Relaxed structures: Nb14ZnSn

One point defect at a time was put into Nb14ZnSn: Nb vacancy (site 1 of 5); Nb vacancy (site 3 of 5); Nb vacancy (site 5 of 5). The perfect cell has 32 atoms. Its lattice was held, and the atoms relaxed.

Nb14ZnSn (P4/mmm), relaxed in r2SCAN+D3(BJ)-ATM:
{"group": "P4/mmm", "cell": {"a": 6.606, "c": 6.548}, "sites": [["Nb", "1a", 0, 0, 0], ["Nb", "1c", 0.5, 0.5, 0], ["Nb", "2e", 0, 0.5, 0.5], ["Nb", "2f", 0, 0.5, 0], ["Nb", "8r", 0.2459, 0.2459, 0.2418], ["Sn", "1d", 0.5, 0.5, 0.5], ["Zn", "1b", 0, 0, 0.5]]}

A neutral Nb vacancy (site 1 of 5) in Nb14ZnSn (P4/mmm), 32-atom cell, relaxed in r2SCAN:
{"group": "I4/mmm", "cell": {"a": 9.376, "c": 13.14}, "sites": [["Nb", "2b", 0, 0, 0.5], ["Nb", "4c", 0, 0.5, 0], ["Nb", "8f", 0.25, 0.25, 0.25], ["Nb", "8h", 0.2485, 0.2485, 0.5], ["Nb", "16n", 0, 0.2317, 0.1205], ["Nb", "16n", 0, 0.2501, 0.3803], ["Sn", "4d", 0, 0.5, 0.25], ["Zn", "4e", 0, 0, 0.262]]}

A neutral Nb vacancy (site 1 of 5) in Nb14ZnSn (P4/mmm), 32-atom cell, relaxed in PBEsol:
{"group": "I4/mmm", "cell": {"a": 9.287, "c": 13.028}, "sites": [["Nb", "2b", 0, 0, 0.5], ["Nb", "4c", 0, 0.5, 0], ["Nb", "8f", 0.25, 0.25, 0.25], ["Nb", "8h", 0.2489, 0.2489, 0.5], ["Nb", "16n", 0, 0.2322, 0.1204], ["Nb", "16n", 0, 0.2503, 0.3805], ["Sn", "4d", 0, 0.5, 0.25], ["Zn", "4e", 0, 0, 0.2615]]}

A neutral Nb vacancy (site 1 of 5) in Nb14ZnSn (P4/mmm), 32-atom cell, relaxed in r2SCAN+D3(BJ)-ATM:
{"group": "I4/mmm", "cell": {"a": 9.342, "c": 13.096}, "sites": [["Nb", "2b", 0, 0, 0.5], ["Nb", "4c", 0, 0.5, 0], ["Nb", "8f", 0.25, 0.25, 0.25], ["Nb", "8h", 0.2486, 0.2486, 0.5], ["Nb", "16n", 0, 0.2315, 0.1206], ["Nb", "16n", 0, 0.2502, 0.3803], ["Sn", "4d", 0, 0.5, 0.25], ["Zn", "4e", 0, 0, 0.2622]]}

A neutral Nb vacancy (site 3 of 5) in Nb14ZnSn (P4/mmm), 32-atom cell, relaxed in r2SCAN:
{"group": "Fmmm", "cell": {"a": 13.14, "b": 13.26, "c": 13.26}, "sites": [["Nb", "4b", 0, 0, 0.5], ["Nb", "8c", 0, 0.25, 0.25], ["Nb", "8d", 0.25, 0, 0.25], ["Nb", "8e", 0.25, 0.25, 0], ["Nb", "8f", 0.25, 0.25, 0.25], ["Nb", "8g", 0.2486, 0, 0.5], ["Nb", "32p", 0.12, 0.116, 0.1192], ["Nb", "32p", 0.1339, 0.1253, 0.3688], ["Sn", "8h", 0, 0.2387, 0.5], ["Zn", "8i", 0, 0, 0.2587]]}

A neutral Nb vacancy (site 3 of 5) in Nb14ZnSn (P4/mmm), 32-atom cell, relaxed in PBEsol:
{"group": "Fmmm", "cell": {"a": 13.028, "b": 13.134, "c": 13.134}, "sites": [["Nb", "4b", 0, 0, 0.5], ["Nb", "8c", 0, 0.25, 0.25], ["Nb", "8d", 0.25, 0, 0.25], ["Nb", "8e", 0.25, 0.25, 0], ["Nb", "8f", 0.25, 0.25, 0.25], ["Nb", "8g", 0.2495, 0, 0.5], ["Nb", "32p", 0.12, 0.1163, 0.1197], ["Nb", "32p", 0.1343, 0.1253, 0.3693], ["Sn", "8h", 0, 0.2388, 0.5], ["Zn", "8i", 0, 0, 0.2594]]}

A neutral Nb vacancy (site 3 of 5) in Nb14ZnSn (P4/mmm), 32-atom cell, relaxed in r2SCAN+D3(BJ)-ATM:
{"group": "Fmmm", "cell": {"a": 13.096, "b": 13.212, "c": 13.212}, "sites": [["Nb", "4b", 0, 0, 0.5], ["Nb", "8c", 0, 0.25, 0.25], ["Nb", "8d", 0.25, 0, 0.25], ["Nb", "8e", 0.25, 0.25, 0], ["Nb", "8f", 0.25, 0.25, 0.25], ["Nb", "8g", 0.2485, 0, 0.5], ["Nb", "32p", 0.1194, 0.1158, 0.1189], ["Nb", "32p", 0.1339, 0.1253, 0.3687], ["Sn", "8h", 0, 0.2383, 0.5], ["Zn", "8i", 0, 0, 0.2589]]}

A neutral Nb vacancy (site 5 of 5) in Nb14ZnSn (P4/mmm), 32-atom cell, relaxed in r2SCAN (doubtful: the result may have an error that comes from the set-up or the analysis):
31
Lattice="0 6.6298 6.5698 0 -6.6298 6.5698 6.6298 0 -6.5698" pbc="T T T"
Nb 6.616 -3.292 -3.264
Nb 3.337 -0.014 -3.264
Zn 6.623 -0.007 -3.275
Nb 4.975 -1.654 -1.579
Nb 5.007 1.653 -1.58
Nb 3.338 -3.292 0.008
Nb 3.299 0.026 0.032
Nb 6.617 -0.013 -0.006
Nb 3.249 3.249 0.042
Nb 6.611 3.343 -0.028
Nb 0.072 0.072 0.075
Nb 4.999 4.999 1.545
Nb 4.96 -4.997 1.596
Nb 1.632 -1.67 1.596
Nb 5.009 -1.621 1.625
Nb 5.071 1.64 1.588
Nb 3.25 0.054 3.238
Nb 0.054 3.25 3.238
Sn 3.261 3.261 3.22
Sn 3.325 -3.305 3.296
Nb 1.62 -5.009 4.918
Nb 5.003 -1.626 4.949
Nb 1.653 -1.623 4.99
Nb 1.638 1.638 5.034
Nb 4.977 1.598 4.967
Nb 1.598 4.977 4.967
Nb 3.343 -0.019 6.542
Nb 0.026 -3.331 6.602
Nb 1.64 -1.559 8.158
Nb 1.638 1.638 8.172
Zn 0.003 0.003 9.851

A neutral Nb vacancy (site 5 of 5) in Nb14ZnSn (P4/mmm), 32-atom cell, relaxed in PBEsol (doubtful: the result may have an error that comes from the set-up or the analysis):
31
Lattice="0 6.567 6.514 0 -6.567 6.514 6.567 0 -6.514" pbc="T T T"
Nb 6.557 -3.266 -3.239
Nb 3.301 -0.01 -3.239
Nb 4.921 -1.646 -1.582
Nb 4.961 1.629 -1.565
Nb 3.305 -3.262 0.008
Nb 3.268 0.025 0.03
Nb 6.555 -0.012 -0.002
Nb 3.228 3.228 0.034
Nb 6.55 3.313 -0.021
Nb 0.063 0.063 0.07
Nb 4.949 4.949 1.541
Nb 4.921 -4.943 1.575
Nb 1.624 -1.646 1.575
Nb 4.962 -1.605 1.602
Nb 5.02 1.623 1.572
Zn 0.011 0.011 3.248
Nb 3.225 0.046 3.223
Nb 0.046 3.225 3.223
Sn 3.206 3.206 3.167
Sn 3.294 -3.273 3.274
Nb 1.608 -4.959 4.901
Nb 1.629 -1.606 4.949
Nb 4.955 -1.612 4.91
Nb 4.92 1.595 4.926
Nb 1.595 4.92 4.926
Nb 1.622 1.622 4.999
Nb 0.025 -3.299 6.544
Nb 3.313 -0.017 6.493
Nb 1.623 -1.547 8.086
Nb 1.626 1.626 8.104
Zn 0.005 0.005 9.782

A neutral Nb vacancy (site 5 of 5) in Nb14ZnSn (P4/mmm), 32-atom cell, relaxed in r2SCAN+D3(BJ)-ATM (doubtful: the result may have an error that comes from the set-up or the analysis):
31
Lattice="0 6.6061 6.5479 0 -6.6061 6.5479 6.6061 0 -6.5479" pbc="T T T"
Nb 6.592 -3.281 -3.254
Nb 3.325 -0.014 -3.254
Zn 6.602 -0.005 -3.269
Nb 4.958 -1.649 -1.575
Nb 4.991 1.646 -1.577
Nb 3.327 -3.279 0.006
Nb 3.284 0.029 0.034
Nb 6.592 -0.014 -0.005
Nb 3.234 3.234 0.044
Nb 6.587 3.333 -0.028
Nb 0.076 0.076 0.083
Nb 4.981 4.981 1.542
Nb 4.942 -4.979 1.593
Nb 1.627 -1.664 1.593
Nb 4.991 -1.615 1.625
Nb 5.05 1.633 1.584
Nb 3.233 0.058 3.224
Nb 0.058 3.233 3.224
Sn 3.247 3.247 3.207
Sn 3.312 -3.294 3.286
Nb 1.614 -4.992 4.901
Nb 4.986 -1.62 4.931
Nb 4.96 1.592 4.949
Nb 1.592 4.96 4.949
Nb 1.646 -1.615 4.971
Nb 1.631 1.631 5.015
Nb 3.333 -0.019 6.52
Nb 0.029 -3.322 6.582
Nb 1.633 -1.556 8.132
Nb 1.634 1.634 8.142
Zn 0.004 0.004 9.818
